Relaxed structures: InB4N2P3

In InB4N2P3, every P atom was replaced by As or Sb. Each began in the structure of InB4N2P3, and the atoms and the lattice relaxed within its symmetry.

InB4N2P3 (R3m), unstable to distortion according to a learned potential, relaxed in BEEF-vdW (VASP):
{"group": "R3m", "cell": {"a": 2.92, "c": 46.909}, "sites": [["B", "3a", 0, 0, 0.3903], ["B", "3a", 0, 0, 0.6215], ["B", "3a", 0, 0, 0.7814], ["B", "3a", 0, 0, 0.9988], ["In", "3a", 0, 0, 0.2297], ["N", "3a", 0, 0, 0.2784], ["N", "3a", 0, 0, 0.6551], ["P", "3a", 0, 0, 0.0409], ["P", "3a", 0, 0, 0.4316], ["P", "3a", 0, 0, 0.8224]]}

InB4N2As3 (R3m), unstable to distortion according to a learned potential, relaxed in r2SCAN+rVV10 (VASP):
{"group": "R3m", "cell": {"a": 2.999, "c": 48.134}, "sites": [["As", "3a", 0, 0, 0.0393], ["As", "3a", 0, 0, 0.4322], ["As", "3a", 0, 0, 0.8256], ["B", "3a", 0, 0, 0.3901], ["B", "3a", 0, 0, 0.6207], ["B", "3a", 0, 0, 0.7835], ["B", "3a", 0, 0, 0.9962], ["In", "3a", 0, 0, 0.2312], ["N", "3a", 0, 0, 0.2781], ["N", "3a", 0, 0, 0.6531]]}

InB4N2As3 (R3m), unstable to distortion according to a learned potential, relaxed in rev-vdW-DF2 (VASP):
{"group": "R3m", "cell": {"a": 3.008, "c": 48.518}, "sites": [["As", "3a", 0, 0, 0.1742], ["As", "3a", 0, 0, 0.5679], ["As", "3a", 0, 0, 0.961], ["B", "3a", 0, 0, 0.0041], ["B", "3a", 0, 0, 0.2163], ["B", "3a", 0, 0, 0.3793], ["B", "3a", 0, 0, 0.6099], ["In", "3a", 0, 0, 0.7687], ["N", "3a", 0, 0, 0.347], ["N", "3a", 0, 0, 0.7217]]}

InB4N2As3 (R3m), unstable to distortion according to a learned potential, relaxed in BEEF-vdW (VASP):
{"group": "R3m", "cell": {"a": 3.031, "c": 48.817}, "sites": [["As", "3a", 0, 0, 0.1751], ["As", "3a", 0, 0, 0.5682], ["As", "3a", 0, 0, 0.9608], ["B", "3a", 0, 0, 0.0036], ["B", "3a", 0, 0, 0.2169], ["B", "3a", 0, 0, 0.3788], ["B", "3a", 0, 0, 0.6101], ["In", "3a", 0, 0, 0.7685], ["N", "3a", 0, 0, 0.3467], ["N", "3a", 0, 0, 0.7213]]}

InB4N2Sb3 (R3m), unstable to distortion according to a learned potential, relaxed in rev-vdW-DF2 (VASP):
{"group": "R3m", "cell": {"a": 3.227, "c": 50.915}, "sites": [["B", "3a", 0, 0, 0.0084], ["B", "3a", 0, 0, 0.2124], ["B", "3a", 0, 0, 0.3806], ["B", "3a", 0, 0, 0.61], ["In", "3a", 0, 0, 0.7673], ["N", "3a", 0, 0, 0.3506], ["N", "3a", 0, 0, 0.7225], ["Sb", "3a", 0, 0, 0.1685], ["Sb", "3a", 0, 0, 0.5665], ["Sb", "3a", 0, 0, 0.9633]]}

InB4N2Sb3 (R3m), unstable to distortion according to a learned potential, relaxed in BEEF-vdW (VASP):
{"group": "R3m", "cell": {"a": 3.265, "c": 51.748}, "sites": [["B", "3a", 0, 0, 0.3894], ["B", "3a", 0, 0, 0.6208], ["B", "3a", 0, 0, 0.7856], ["B", "3a", 0, 0, 0.9926], ["In", "3a", 0, 0, 0.2344], ["N", "3a", 0, 0, 0.2786], ["N", "3a", 0, 0, 0.6502], ["Sb", "3a", 0, 0, 0.037], ["Sb", "3a", 0, 0, 0.4325], ["Sb", "3a", 0, 0, 0.8289]]}

InB4N2As3 (R3m), held on the lattice of InB4N2P3, relaxed in r2SCAN+rVV10 (VASP):
{"group": "R3m", "cell": {"a": 2.899, "c": 46.079}, "sites": [["As", "3a", 0, 0, 0.0393], ["As", "3a", 0, 0, 0.4345], ["As", "3a", 0, 0, 0.8306], ["B", "3a", 0, 0, 0.3917], ["B", "3a", 0, 0, 0.6178], ["B", "3a", 0, 0, 0.7875], ["B", "3a", 0, 0, 0.9948], ["In", "3a", 0, 0, 0.2268], ["N", "3a", 0, 0, 0.2753], ["N", "3a", 0, 0, 0.6518]]}

InB4N2As3 (R3m), held on the lattice of InB4N2P3, relaxed in rev-vdW-DF2 (VASP):
{"group": "R3m", "cell": {"a": 2.906, "c": 46.276}, "sites": [["As", "3a", 0, 0, 0.1689], ["As", "3a", 0, 0, 0.5655], ["As", "3a", 0, 0, 0.961], ["B", "3a", 0, 0, 0.0056], ["B", "3a", 0, 0, 0.2121], ["B", "3a", 0, 0, 0.3823], ["B", "3a", 0, 0, 0.6083], ["In", "3a", 0, 0, 0.7733], ["N", "3a", 0, 0, 0.3484], ["N", "3a", 0, 0, 0.7246]]}

InB4N2As3 (R3m), held on the lattice of InB4N2P3, relaxed in BEEF-vdW (VASP):
{"group": "R3m", "cell": {"a": 2.92, "c": 46.883}, "sites": [["As", "3a", 0, 0, 0.0391], ["As", "3a", 0, 0, 0.434], ["As", "3a", 0, 0, 0.8299], ["B", "3a", 0, 0, 0.3915], ["B", "3a", 0, 0, 0.6183], ["B", "3a", 0, 0, 0.7871], ["B", "3a", 0, 0, 0.9948], ["In", "3a", 0, 0, 0.2274], ["N", "3a", 0, 0, 0.2759], ["N", "3a", 0, 0, 0.652]]}
